Relaxed structures: InAlPAs

In InAlPAs, one As atom in 9 was replaced by Si, S or Te. All runs used one cell of 36 atoms, in which the atoms and the lattice relaxed.

Si substituting for As in InAlPAs (P3m1), 1 in 9, relaxed in PBE (VASP):
{"group": "R3m", "cell": {"a": 12.27, "c": 20.531}, "sites": [["Al", "3a", 0, 0, 0.1131], ["Al", "3a", 0, 0, 0.4475], ["Al", "3a", 0, 0, 0.7797], ["Al", "18c", 0.0002, 0.333, 0.1135], ["As", "3a", 0, 0, 0.3265], ["As", "3a", 0, 0, 0.6587], ["As", "18c", 0.0006, 0.3359, 0.6592], ["In", "9b", 0.1068, 0.2136, 0.9391], ["In", "9b", 0.1097, 0.5548, 0.274], ["In", "9b", 0.1108, 0.5554, 0.9402], ["P", "9b", 0.1105, 0.5553, 0.4799], ["P", "9b", 0.1107, 0.5554, 0.1478], ["P", "9b", 0.1108, 0.5554, 0.8149], ["Si", "3a", 0, 0, 0.9944]]}

S substituting for As in InAlPAs (P3m1), 1 in 9, relaxed in PBE (VASP):
{"group": "R3m", "cell": {"a": 12.302, "c": 20.424}, "sites": [["Al", "3a", 0, 0, 0.1122], ["Al", "3a", 0, 0, 0.4465], ["Al", "3a", 0, 0, 0.7804], ["Al", "18c", 0.0006, 0.3339, 0.4476], ["As", "3a", 0, 0, 0.3255], ["As", "3a", 0, 0, 0.6594], ["As", "18c", 0.0007, 0.3318, 0.6596], ["In", "9b", 0.1083, 0.5541, 0.6083], ["In", "9b", 0.1103, 0.2207, 0.6058], ["In", "9b", 0.1107, 0.2213, 0.2727], ["P", "9b", 0.1105, 0.221, 0.8149], ["P", "9b", 0.1106, 0.2213, 0.1457], ["P", "9b", 0.111, 0.2219, 0.4798], ["S", "3a", 0, 0, 0.9954]]}

Te substituting for As in InAlPAs (P3m1), 1 in 9, relaxed in PBE (VASP):
{"group": "R3m", "cell": {"a": 12.382, "c": 20.555}, "sites": [["Al", "3a", 0, 0, 0.1247], ["Al", "3a", 0, 0, 0.4465], ["Al", "3a", 0, 0, 0.7801], ["Al", "18c", 0.0011, 0.3337, 0.1139], ["As", "3a", 0, 0, 0.3256], ["As", "3a", 0, 0, 0.6592], ["As", "18c", 0.0007, 0.3314, 0.6597], ["In", "9b", 0.0924, 0.5462, 0.6029], ["In", "9b", 0.1099, 0.5549, 0.9421], ["In", "9b", 0.1103, 0.2206, 0.6057], ["P", "9b", 0.1096, 0.5548, 0.8156], ["P", "9b", 0.1102, 0.5551, 0.4784], ["P", "9b", 0.111, 0.222, 0.4798], ["Te", "3a", 0, 0, 0.9932]]}
